Computed properties of Si13C (I-4m2)

Si13C was modelled from Ge13C (I-4m2; itself made from Ge by substitution) by replacing Ge by Si.

Structure relaxed by r2SCAN in the program VASP. Relaxed separately: PBEsol (VASP) and the machine-learned potential PET-OMat-S.

Computing times, on virtual CPUs of a shared Intel Xeon server
Method | k-points | One run
r2SCAN (VASP) | 8×8×8 | 3.6 min on 4 CPUs
PBEsol (VASP) | 8×8×8 | 2.2 min on 4 CPUs
PET-OMat-S | n/a | under 1 s on 1 CPU
One run is the wall time to compute the 14-atom cell from scratch, at fixed geometry with those k-points, plus any analysis of its bands, orbitals and charges, which differs between methods.

The formation energy's elemental references include diamond-cubic C. The density of states is a broadened average over interpolated bands, and can be 20% or more from the value at the Fermi level itself.

Tetragonal, I-4m2 (No. 119), with a = 3.737 Å, c = 37.146 Å
C 2c (0, 1/2, 1/4)
Si 4e (0, 0, 0.3506), 4f (0, 1/2, 0.1121), 4e (0, 0, 0.0747), 4f (1/2, 0, 0.0374), 2b (0, 0, 1/2), 4f (1/2, 0, 0.1865), 4e (0, 0, 0.2237)

Property | Method and value
Band gap (eV) | r2SCAN gives 0.06, PBEsol gives 0.00
Formation energy (eV/atom) | r2SCAN gives 0.126, PBEsol gives 0.125, PET-OMat-S gives 0.116
Volume per atom (Å³) | r2SCAN gives 18.53, PBEsol gives 18.45, PET-OMat-S gives 18.76
Bulk modulus (GPa) | PET-OMat-S gives 95
Density of states within 0.4 eV of E_F (states/eV per atom) | PBEsol gives 0.07

The r2SCAN gap is so narrow that the bands may be crossed or inverted.

At 0 K, PET-OMat-S finds no imaginary vibration in a supercell of 56 atoms. In r2SCAN it is unstable against its elements.